Monoclinic Ta2Re2S6TeSe from first principles

Ta2Re2S6TeSe was built from NbPtS3Se (Pm; itself made from PtS2 by substitution) by replacing 50% of the Se by Te in an ordered pattern, then replacing Nb by Ta, then replacing Pt by Re.

How was it computed?
Our DFT code relaxed the cell in r2SCAN, with our DFT code's soft PAW datasets, plane waves to 500 eV, Gaussian smearing of 0.1 eV. A copy was also relaxed with PBEsol (our DFT code), the machine-learned potential PET-OMAD-S and r2SCAN+D3(BJ) (our DFT code).

Computing times, on virtual CPUs of a shared AMD EPYC server
Method | k-points | One run
r2SCAN (our DFT code) | 6×6×6 | 3.8 min on 1 CPU
r2SCAN (VASP) | 6×6×6 | not given
PBEsol (our DFT code) | 6×6×6 | 2.4 min on 1 CPU
TM (VASP) | 6×6×6 | not given
r2SCAN+D3(BJ) (our DFT code) | 6×6×6 | 2.2 min on 1 CPU
HSE06 (our DFT code) | 6×6×6 | 2 min on 12 CPUs
PET-OMAD-S | n/a | under 1 s on 1 CPU
One run is the wall time to compute the 12-atom cell from scratch, at fixed geometry with those k-points, plus any analysis of its bands, orbitals and charges, which differs between methods.

A machine-learned potential finds that this structure, once disturbed, distorts and gains at least 21 meV per atom. The formation energy's elemental references include the S8 molecule.

Where are the atoms?
Monoclinic, Cm (No. 8), with a = 11.802 Å, b = 6.503 Å, c = 8.874 Å, β = 131.1°
S 4b (0.4632, 0.248, 0.756), 2a (0.2965, 0, 0.272), 2a (0.7971, 0, 0.272), 4b (0.0104, 0.248, 0.189)
Te 2a (0.7148, 0, 0.744)
Se 2a (0.2328, 0, 0.781)
Ta 4b (0.2318, 0.249, 0.027)
Re 2a (0.0242, 0, 0.992), 2a (0.5237, 0, 0.997)

What does the calculation predict?
Method | Formation energy (eV/atom) | Volume per atom (Å³)
r2SCAN | −0.789 | 21.39
PBEsol | −0.731 | 20.05
PET-OMAD-S | −0.712 | 19.62
r2SCAN+D3(BJ) | −0.833 | 19.97

It has no band gap in r2SCAN. The hybrid HSE06 in our DFT code disagrees on the volume per atom, giving 23.04 Å³.

What is known of its stability?
At 0 K, PET-OMAD-S finds it unstable, with imaginary vibration at the zone centre (down to 162i cm⁻¹).